Relaxed structures: LuVO4

In LuVO4, every O atom was replaced by S or Se. Each began in the structure of LuVO4, and the atoms and the lattice relaxed within its symmetry.

LuVS4 (I41/amd), relaxed in PBE (CP2K):
{"group": "I4_1/amd", "origin": 2, "cell": {"a": 8.839, "c": 7.187}, "sites": [["Lu", "4a", 0, 0.25, 0.875], ["S", "16h", 0, 0.059, 0.1915], ["V", "4b", 0, 0.25, 0.375]]}

LuVSe4 (I41/amd), relaxed in PBE (CP2K):
{"group": "I4_1/amd", "origin": 2, "cell": {"a": 9.323, "c": 7.552}, "sites": [["Lu", "4a", 0, 0.25, 0.875], ["Se", "16h", 0, 0.0571, 0.1906], ["V", "4b", 0, 0.25, 0.375]]}
